Relaxed structures: LiPdGa2

One point defect at a time was put into LiPdGa2: Li vacancy; Pd-on-Ga antisite. The perfect cell has 32 atoms. Its lattice was held, and the atoms relaxed.

A neutral Li vacancy in LiPdGa2 (Fm-3m), 32-atom cell, relaxed in PBEsol (VASP):
{"group": "Fm-3m", "cell": {"a": 12.166}, "sites": [["Ga", "32f", 0.1193, 0.1193, 0.1193], ["Ga", "32f", 0.1256, 0.1256, 0.3744], ["Li", "4b", 0, 0, 0.5], ["Li", "24d", 0, 0.25, 0.25], ["Pd", "8c", 0.25, 0.25, 0.25], ["Pd", "24e", 0, 0, 0.2527]]}

A neutral Pd-on-Ga antisite in LiPdGa2 (Fm-3m), 32-atom cell, relaxed in PBEsol (VASP):
{"group": "F-43m", "cell": {"a": 12.166}, "sites": [["Ga", "4b", 0, 0, 0.5], ["Ga", "4c", 0.25, 0.25, 0.25], ["Ga", "4d", 0.25, 0.25, 0.75], ["Ga", "24f", 0, 0, 0.2421], ["Ga", "24g", 0.0011, 0.25, 0.75], ["Li", "16e", 0.1238, 0.1238, 0.3762], ["Li", "16e", 0.1243, 0.1243, 0.8757], ["Pd", "4a", 0, 0, 0], ["Pd", "16e", 0.1244, 0.1244, 0.6244], ["Pd", "16e", 0.1305, 0.1305, 0.1305]]}
